Relaxed structures: LiH

In strained LiH, one Li atom in 27 was replaced by Mn, Zn or Pb. All runs used one cell of 54 atoms, in which the atoms and the lattice normal to the strained plane relaxed.

LiH (I4/mmm), under -1% of biaxial strain in the (001) plane, relaxed in PBEsol (VASP):
{"group": "I4/mmm", "cell": {"a": 2.781, "c": 3.982}, "sites": [["H", "2b", 0, 0, 0.5], ["Li", "2a", 0, 0, 0]]}

Mn substituting for Li in LiH (I4/mmm), under -1% of biaxial strain in the (001) plane, 1 in 27, relaxed in PBEsol (VASP):
{"group": "I4/mmm", "cell": {"a": 8.344, "c": 11.87}, "sites": [["H", "2b", 0, 0, 0.5], ["H", "4e", 0, 0, 0.1449], ["H", "8h", 0.1457, 0.1457, 0], ["H", "8j", 0, 0.3324, 0.5], ["H", "16m", 0.1661, 0.1661, 0.334], ["H", "16n", 0, 0.3368, 0.1686], ["Li", "4e", 0, 0, 0.3358], ["Li", "8h", 0.165, 0.165, 0.5], ["Li", "8i", 0, 0.3277, 0], ["Li", "16m", 0.1638, 0.1638, 0.1637], ["Li", "16n", 0, 0.3362, 0.3318], ["Mn", "2a", 0, 0, 0]]}

Zn substituting for Li in LiH (I4/mmm), under -1% of biaxial strain in the (001) plane, 1 in 27, relaxed in PBEsol (VASP):
{"group": "I4/mmm", "cell": {"a": 8.344, "c": 12.079}, "sites": [["H", "2b", 0, 0, 0.5], ["H", "4e", 0, 0, 0.1573], ["H", "8h", 0.1567, 0.1567, 0], ["H", "8j", 0, 0.3326, 0.5], ["H", "16m", 0.1664, 0.1664, 0.3342], ["H", "16n", 0, 0.3311, 0.1655], ["Li", "4e", 0, 0, 0.3362], ["Li", "8h", 0.1644, 0.1644, 0.5], ["Li", "8i", 0, 0.3359, 0], ["Li", "16m", 0.1677, 0.1677, 0.1684], ["Li", "16n", 0, 0.3329, 0.3337], ["Zn", "2a", 0, 0, 0]]}

Pb substituting for Li in LiH (I4/mmm), under -1% of biaxial strain in the (001) plane, 1 in 27, spin-polarized, relaxed in PBEsol (VASP):
{"group": "I4/mmm", "cell": {"a": 8.344, "c": 12.691}, "sites": [["H", "2b", 0, 0, 0.5], ["H", "4e", 0, 0, 0.1989], ["H", "8h", 0.187, 0.187, 0], ["H", "8j", 0, 0.3335, 0.5], ["H", "16m", 0.1677, 0.1677, 0.3363], ["H", "16n", 0, 0.3317, 0.1677], ["Li", "4e", 0, 0, 0.3401], ["Li", "8h", 0.1619, 0.1619, 0.5], ["Li", "8i", 0, 0.3433, 0], ["Li", "16m", 0.1676, 0.1676, 0.1754], ["Li", "16n", 0, 0.3325, 0.3342], ["Pb", "2a", 0, 0, 0]]}
